Relaxed structures: YScO3

Films of YScO3 with (10-11) faces were cut to different thicknesses. Each has the bulk's composition, and bare surfaces. Indices refer to the conventional cell of the ordered crystal (R-3). The in-plane lattice was held at the bulk's, and all atoms relaxed.

YScO3 (R-3), relaxed in HSE06:
{"group": "R-3", "cell": {"a": 5.53, "c": 14.702}, "sites": [["O", "18f", 0.0202, 0.715, 0.2531], ["Sc", "6c", 0, 0, 0.3519], ["Y", "6c", 0, 0, 0.1379]]}

YScO3 (R-3), relaxed in r2SCAN+D3(BJ)-ATM:
{"group": "R-3", "cell": {"a": 5.532, "c": 14.661}, "sites": [["O", "18f", 0.0214, 0.3056, 0.253], ["Sc", "6c", 0, 0, 0.3522], ["Y", "6c", 0, 0, 0.1374]]}

The (10-11) surface of YScO3 (R-3), 4.5 Å film, relaxed in HSE06:
10
Lattice="5.8503 0.0115 0 -2.6236 4.8685 0 0 0 17.0661" pbc="T T F"
Y 1.853 1.125 7.028
O 3.949 0.883 7.265
O 0.559 2.788 7.263
O -1.856 4.435 8.047
Sc -1.114 2.448 8.469
Sc 1.71 4.156 8.597
O 2.453 2.169 9.019
O 5.122 0.864 9.801
O 0.038 3.816 9.803
Y 1.368 0.61 10.038

The (10-11) surface of YScO3 (R-3), 4.5 Å film, relaxed in PBEsol:
10
Lattice="5.8141 0 0 -2.617 4.8562 0 0 0 17.0661" pbc="T T F"
Y 1.838 1.118 7.029
O 3.936 0.865 7.26
O 0.544 2.788 7.26
O -1.856 4.433 8.071
Sc -1.11 2.438 8.474
Sc 1.69 4.141 8.592
O 2.436 2.146 8.995
O 5.075 0.857 9.806
O 0.037 3.791 9.806
Y 1.36 0.605 10.037

The (10-11) surface of YScO3 (R-3), 4.5 Å film, relaxed in r2SCAN:
10
Lattice="5.8543 0.0072 0 -2.6291 4.8786 0 0 0 17.0661" pbc="T T F"
Y 1.85 1.121 7.02
O 3.958 0.876 7.258
O 0.552 2.795 7.26
O -1.867 4.445 8.056
Sc -1.12 2.452 8.472
Sc 1.712 4.163 8.594
O 2.459 2.169 9.01
O 5.118 0.867 9.808
O 0.04 3.82 9.806
Y 1.371 0.615 10.047

The (10-11) surface of YScO3 (R-3), 4.5 Å film, relaxed in r2SCAN+D3(BJ)-ATM:
10
Lattice="5.8385 0.0041 0 -2.6245 4.8702 0 0 0 17.0661" pbc="T T F"
Y 1.843 1.117 7.017
O 3.95 0.873 7.255
O 0.55 2.794 7.258
O -1.868 4.438 8.058
Sc -1.121 2.448 8.476
Sc 1.708 4.153 8.591
O 2.455 2.163 9.008
O 5.1 0.861 9.812
O 0.037 3.807 9.808
Y 1.368 0.614 10.049

The (10-11) surface of YScO3 (R-3), 9.1 Å film, relaxed in HSE06:
20
Lattice="5.8503 0.0115 0 -2.6236 4.8685 0 0 0 21.6064" pbc="T T F"
O -0.2 2.168 6.57
Y 1.491 0.983 6.929
O 3.56 0.425 7.685
Sc 4.335 2.297 7.986
O -1.898 4.385 8.234
O 2.081 2.358 8.542
Sc 1.956 4.32 9.126
O -0.7 1.534 9.658
Y 1.49 0.791 10.091
O 0.495 4.29 10.632
O 3.322 4.05 10.974
Y -0.9 2.669 11.516
O 1.29 1.925 11.948
Sc 1.861 4.02 12.48
O 4.36 1.113 13.064
O -0.135 3.943 13.372
Sc 2.106 1.174 13.621
O 2.881 3.046 13.921
Y -0.9 2.476 14.678
O 0.791 1.292 15.037

The (10-11) surface of YScO3 (R-3), 9.1 Å film, relaxed in PBEsol:
20
Lattice="5.8141 0 0 -2.617 4.8562 0 0 0 21.6064" pbc="T T F"
O -0.27 2.167 6.576
Y 1.434 0.997 6.92
O 3.476 0.427 7.745
Sc 4.266 2.301 8.02
O -1.934 4.397 8.23
O 2.015 2.373 8.518
Sc 1.913 4.314 9.144
O -0.71 1.544 9.674
Y 1.488 0.786 10.067
O 0.479 4.275 10.663
O 3.299 4.027 10.944
Y -0.908 2.659 11.539
O 1.29 1.902 11.932
Sc 1.865 3.988 12.462
O 4.379 1.073 13.089
O -0.103 3.905 13.376
Sc 2.129 1.145 13.586
O 2.919 3.019 13.861
Y -0.854 2.449 14.686
O 0.85 1.278 15.031

The (10-11) surface of YScO3 (R-3), 9.1 Å film, relaxed in r2SCAN:
20
Lattice="5.8543 0.0072 0 -2.6291 4.8786 0 0 0 21.6064" pbc="T T F"
O -0.229 2.181 6.561
Y 1.474 0.99 6.908
O 3.54 0.425 7.699
Sc 4.319 2.308 7.992
O -1.918 4.405 8.225
O 2.063 2.373 8.525
Sc 1.946 4.331 9.129
O -0.708 1.545 9.66
Y 1.497 0.793 10.078
O 0.492 4.297 10.643
O 3.321 4.054 10.963
Y -0.908 2.672 11.529
O 1.296 1.92 11.946
Sc 1.868 4.02 12.478
O 4.38 1.099 13.081
O -0.123 3.938 13.381
Sc 2.124 1.164 13.614
O 2.903 3.047 13.908
Y -0.886 2.475 14.698
O 0.818 1.284 15.045

The (10-11) surface of YScO3 (R-3), 9.1 Å film, relaxed in r2SCAN+D3(BJ)-ATM:
20
Lattice="5.8385 0.0041 0 -2.6245 4.8702 0 0 0 21.6064" pbc="T T F"
O -0.233 2.183 6.562
Y 1.469 0.989 6.907
O 3.527 0.422 7.704
Sc 4.305 2.305 7.998
O -1.916 4.4 8.228
O 2.055 2.369 8.524
Sc 1.938 4.323 9.134
O -0.707 1.544 9.663
Y 1.495 0.793 10.075
O 0.489 4.288 10.648
O 3.31 4.044 10.959
Y -0.91 2.665 11.532
O 1.292 1.914 11.943
Sc 1.861 4.009 12.473
O 4.369 1.092 13.082
O -0.124 3.927 13.378
Sc 2.119 1.156 13.609
O 2.897 3.04 13.902
Y -0.884 2.469 14.699
O 0.818 1.275 15.044

The (10-11) surface of YScO3 (R-3), 13.6 Å film, relaxed in HSE06:
30
Lattice="5.8503 0.0115 0 -2.6236 4.8685 0 0 0 26.1466" pbc="T T F"
O -0.062 2.199 6.59
Y 1.577 0.938 6.965
O 3.677 0.418 7.571
Sc 4.421 2.28 7.948
O -1.837 4.347 8.264
O 2.158 2.292 8.604
Sc 1.991 4.291 9.064
O -0.667 1.496 9.628
Y 1.47 0.818 10.184
O 0.482 4.25 10.539
O 3.251 4.05 10.985
Y -0.965 2.658 11.457
O 1.222 1.941 12.057
Sc 1.691 4.051 12.36
O 4.133 1.189 12.905
O -0.322 4.006 13.241
Sc 2.12 1.144 13.786
O 2.589 3.254 14.09
Y -1.074 2.526 14.69
O 0.56 1.145 15.161
O 3.329 0.944 15.607
Y 2.341 4.377 15.962
O -1.372 3.688 16.518
Sc 1.82 0.904 17.083
O 1.653 2.903 17.543
O -0.202 0.836 17.883
Sc -0.61 2.915 18.199
O 0.134 4.777 18.576
Y 2.234 4.257 19.181
O 3.873 2.996 19.556

The (10-11) surface of YScO3 (R-3), 13.6 Å film, relaxed in PBEsol:
30
Lattice="5.8141 0 0 -2.617 4.8562 0 0 0 26.1466" pbc="T T F"
O -0.05 2.218 6.611
Y 1.576 0.933 6.976
O 3.67 0.413 7.58
Sc 4.403 2.278 7.971
O -1.823 4.349 8.289
O 2.152 2.281 8.608
Sc 1.972 4.276 9.071
O -0.656 1.493 9.64
Y 1.474 0.82 10.193
O 0.475 4.227 10.544
O 3.226 4.037 10.985
Y -0.969 2.649 11.461
O 1.205 1.932 12.066
Sc 1.68 4.037 12.364
O 4.11 1.174 12.914
O -0.332 3.995 13.232
Sc 2.097 1.132 13.783
O 2.573 3.237 14.081
Y -1.067 2.52 14.686
O 0.552 1.132 15.162
O 3.302 0.942 15.603
Y 2.303 4.348 15.954
O -1.381 3.676 16.507
Sc 1.805 0.892 17.075
O 1.626 2.888 17.539
O -0.214 0.82 17.858
Sc -0.626 2.891 18.176
O 0.108 4.756 18.567
Y 2.201 4.236 19.171
O 3.827 2.951 19.536

The (10-11) surface of YScO3 (R-3), 13.6 Å film, relaxed in r2SCAN:
30
Lattice="5.8543 0.0072 0 -2.6291 4.8786 0 0 0 26.1466" pbc="T T F"
O -0.059 2.22 6.582
Y 1.582 0.936 6.946
O 3.688 0.413 7.556
Sc 4.425 2.288 7.943
O -1.836 4.363 8.262
O 2.165 2.295 8.59
Sc 1.99 4.298 9.054
O -0.666 1.5 9.621
Y 1.478 0.823 10.178
O 0.482 4.253 10.531
O 3.249 4.057 10.98
Y -0.972 2.662 11.453
O 1.218 1.942 12.06
Sc 1.693 4.059 12.36
O 4.138 1.184 12.908
O -0.328 4.017 13.239
Sc 2.117 1.142 13.787
O 2.591 3.259 14.087
Y -1.073 2.532 14.693
O 0.561 1.144 15.167
O 3.328 0.948 15.616
Y 2.332 4.378 15.969
O -1.378 3.693 16.526
Sc 1.82 0.902 17.093
O 1.645 2.905 17.556
O -0.209 0.83 17.885
Sc -0.615 2.912 18.203
O 0.122 4.788 18.591
Y 2.228 4.264 19.201
O 3.869 2.981 19.565

The (10-11) surface of YScO3 (R-3), 13.6 Å film, relaxed in r2SCAN+D3(BJ)-ATM:
30
Lattice="5.8385 0.0041 0 -2.6245 4.8702 0 0 0 26.1466" pbc="T T F"
O -0.057 2.226 6.589
Y 1.578 0.935 6.95
O 3.68 0.411 7.559
Sc 4.412 2.286 7.952
O -1.831 4.359 8.271
O 2.161 2.291 8.596
Sc 1.982 4.29 9.06
O -0.665 1.499 9.626
Y 1.476 0.823 10.182
O 0.478 4.244 10.534
O 3.237 4.049 10.981
Y -0.973 2.657 11.456
O 1.212 1.937 12.063
Sc 1.687 4.05 12.361
O 4.127 1.179 12.91
O -0.33 4.01 13.237
Sc 2.11 1.139 13.785
O 2.584 3.252 14.084
Y -1.069 2.527 14.691
O 0.56 1.14 15.166
O 3.319 0.945 15.612
Y 2.321 4.365 15.965
O -1.376 3.686 16.52
Sc 1.815 0.898 17.086
O 1.635 2.898 17.551
O -0.211 0.825 17.875
Sc -0.616 2.902 18.195
O 0.116 4.777 18.587
Y 2.218 4.254 19.197
O 3.854 2.962 19.558

The (10-11) surface of YScO3 (R-3), 18.2 Å film, relaxed in HSE06:
40
Lattice="5.8503 0.0115 0 -2.6236 4.8685 0 0 0 30.6868" pbc="T T F"
O -0.093 2.191 6.585
Y 1.558 0.945 6.95
O 3.653 0.416 7.585
Sc 4.402 2.281 7.958
O -1.852 4.354 8.252
O 2.141 2.301 8.583
Sc 1.981 4.294 9.065
O -0.68 1.497 9.637
Y 1.469 0.805 10.157
O 0.484 4.252 10.552
O 3.266 4.043 10.981
Y -0.956 2.646 11.487
O 1.244 1.932 12.023
Sc 1.707 4.044 12.351
O 4.148 1.17 12.926
O -0.302 3.971 13.273
Sc 2.13 1.132 13.739
O 2.609 3.236 14.068
Y -1.098 2.546 14.761
O 0.54 1.111 15.095
O 3.265 0.939 15.591
Y 2.279 4.373 15.926
O -1.428 3.683 16.619
Sc 1.675 0.919 16.947
O 1.483 2.948 17.414
O -0.343 0.881 17.76
Sc -0.526 2.875 18.336
O 2.56 0.118 18.663
Y 2.137 4.273 19.199
O 3.766 2.888 19.705
O 0.698 2.667 20.135
Y 2.336 1.245 20.53
O 4.485 0.553 21.05
Sc -0.8 2.625 21.622
O -0.96 4.618 22.103
O 3.033 2.565 22.435
Sc 2.63 4.649 22.729
O 0.152 1.635 23.101
Y 2.247 1.105 23.737
O 1.274 4.728 24.101

The (10-11) surface of YScO3 (R-3), 18.2 Å film, relaxed in PBEsol:
40
Lattice="5.8141 0 0 -2.617 4.8562 0 0 0 30.6868" pbc="T T F"
O -0.098 2.204 6.611
Y 1.544 0.939 6.965
O 3.63 0.408 7.609
Sc 4.371 2.276 7.991
O -1.851 4.354 8.28
O 2.121 2.29 8.591
Sc 1.954 4.276 9.082
O -0.676 1.495 9.658
Y 1.466 0.805 10.169
O 0.471 4.229 10.569
O 3.238 4.024 10.984
Y -0.961 2.636 11.505
O 1.231 1.921 12.036
Sc 1.697 4.028 12.36
O 4.133 1.149 12.95
O -0.307 3.956 13.277
Sc 2.111 1.119 13.74
O 2.601 3.217 14.061
Y -1.088 2.541 14.774
O 0.535 1.095 15.092
O 3.242 0.941 15.595
Y 2.249 4.35 15.913
O -1.441 3.675 16.625
Sc 1.666 0.917 16.947
O 1.467 2.935 17.41
O -0.356 0.886 17.737
Sc -0.536 2.864 18.326
O 2.547 0.115 18.651
Y 2.122 4.256 19.182
O 3.737 2.868 19.702
O 0.69 2.663 20.118
Y 2.311 1.231 20.518
O 4.453 0.54 21.029
Sc -0.793 2.616 21.605
O -0.96 4.601 22.096
O 3.012 2.538 22.407
Sc 2.603 4.616 22.696
O 0.147 1.627 23.078
Y 2.234 1.097 23.722
O 1.258 4.688 24.076

The (10-11) surface of YScO3 (R-3), 18.2 Å film, relaxed in r2SCAN:
40
Lattice="5.8543 0.0072 0 -2.6291 4.8786 0 0 0 30.6868" pbc="T T F"
O -0.096 2.21 6.573
Y 1.558 0.944 6.925
O 3.658 0.412 7.57
Sc 4.401 2.289 7.951
O -1.856 4.37 8.243
O 2.143 2.306 8.564
Sc 1.977 4.3 9.053
O -0.682 1.503 9.627
Y 1.475 0.809 10.144
O 0.482 4.255 10.542
O 3.264 4.048 10.97
Y -0.961 2.649 11.485
O 1.244 1.931 12.02
Sc 1.711 4.05 12.346
O 4.158 1.161 12.93
O -0.303 3.979 13.271
Sc 2.13 1.129 13.734
O 2.617 3.239 14.057
Y -1.095 2.553 14.768
O 0.542 1.107 15.09
O 3.264 0.944 15.596
Y 2.272 4.377 15.919
O -1.44 3.691 16.629
Sc 1.677 0.922 16.952
O 1.48 2.951 17.416
O -0.352 0.89 17.757
Sc -0.534 2.88 18.341
O 2.562 0.12 18.667
Y 2.138 4.28 19.202
O 3.767 2.889 19.717
O 0.695 2.675 20.145
Y 2.331 1.242 20.543
O 4.488 0.548 21.06
Sc -0.8 2.629 21.634
O -0.966 4.624 22.122
O 3.033 2.559 22.444
Sc 2.63 4.648 22.736
O 0.148 1.639 23.117
Y 2.248 1.107 23.762
O 1.273 4.719 24.114

The (10-11) surface of YScO3 (R-3), 18.2 Å film, relaxed in r2SCAN+D3(BJ)-ATM:
40
Lattice="5.8385 0.0041 0 -2.6245 4.8702 0 0 0 30.6868" pbc="T T F"
O -0.097 2.214 6.583
Y 1.553 0.941 6.932
O 3.648 0.408 7.58
Sc 4.387 2.285 7.964
O -1.853 4.365 8.255
O 2.137 2.3 8.573
Sc 1.968 4.291 9.064
O -0.683 1.501 9.638
Y 1.472 0.808 10.151
O 0.477 4.245 10.551
O 3.252 4.037 10.975
Y -0.963 2.643 11.493
O 1.24 1.926 12.026
Sc 1.705 4.041 12.351
O 4.15 1.155 12.938
O -0.304 3.97 13.275
Sc 2.123 1.125 13.736
O 2.611 3.23 14.057
Y -1.091 2.549 14.772
O 0.54 1.102 15.09
O 3.255 0.942 15.597
Y 2.261 4.366 15.915
O -1.441 3.685 16.629
Sc 1.672 0.92 16.951
O 1.474 2.945 17.412
O -0.355 0.89 17.749
Sc -0.534 2.875 18.336
O 2.555 0.119 18.661
Y 2.133 4.272 19.194
O 3.756 2.882 19.712
O 0.693 2.67 20.136
Y 2.322 1.237 20.536
O 4.477 0.544 21.049
Sc -0.798 2.624 21.623
O -0.967 4.615 22.114
O 3.023 2.55 22.431
Sc 2.621 4.634 22.723
O 0.147 1.637 23.107
Y 2.241 1.104 23.755
O 1.267 4.702 24.104
